Computed properties of InGa2Sb3 (Cmc21)

InGa2Sb3 was built from InGa2N3 (Cmc21) by replacing N by Sb.

Method
PBEsol: plane-wave DFT (VASP), gave the structure
SevenNet-l3i5: machine-learned potential, relaxed for itself

Computing times, on virtual CPUs of a shared server
Method | k-points | Work | Runs | Total CPU time
PBEsol (VASP) | 4×4×4 or 5×5×5 | 4 cells of 12 atoms, relaxed | 36 | 1.7 h
revTPSS (VASP) | 4×4×4 or 5×5×5 | 4 cells of 12 atoms, fixed geometry | 5 | 80 min
SevenNet-l3i5 | n/a | 4 cells of 12 atoms, relaxed, some with phonons and elastic constants | 56 | 0.5 min
This crystal was computed as one of a series. A total includes any relaxation, mostly from another method's geometry, and further runs for band edges, spin states, other properties or references, whose cells and meshes can differ.

Properties
Property | Method and value
Formation energy (eV/atom) | PBEsol gives −0.091, SevenNet-l3i5 gives −0.129
Volume per atom (Å³) | PBEsol gives 30.45, SevenNet-l3i5 gives 31.87
Bulk modulus (GPa) | SevenNet-l3i5 gives 33

It has no band gap in PBEsol.

Stability
At 0 K, SevenNet-l3i5 finds no imaginary vibration at the zone centre.

Structure
data_InGa2Sb3
_symmetry_space_group_name_H-M 'Cmc21'
_symmetry_Int_Tables_number 36
_cell_length_a 13.203
_cell_length_b 7.63
_cell_length_c 7.254
_cell_angle_alpha 90
_cell_angle_beta 90
_cell_angle_gamma 90
loop_
_atom_site_label
_atom_site_fract_x
_atom_site_fract_y
_atom_site_fract_z
Sb1 0.3252 0.3404 0.1391
Sb2 0 0.3165 0.1167
Ga1 0.1691 0.1632 0.0059
In1 0 0.6703 0.0052

In has 4 Sb at 2.82 Å; Ga has 4 Sb at 2.65 to 2.66 Å.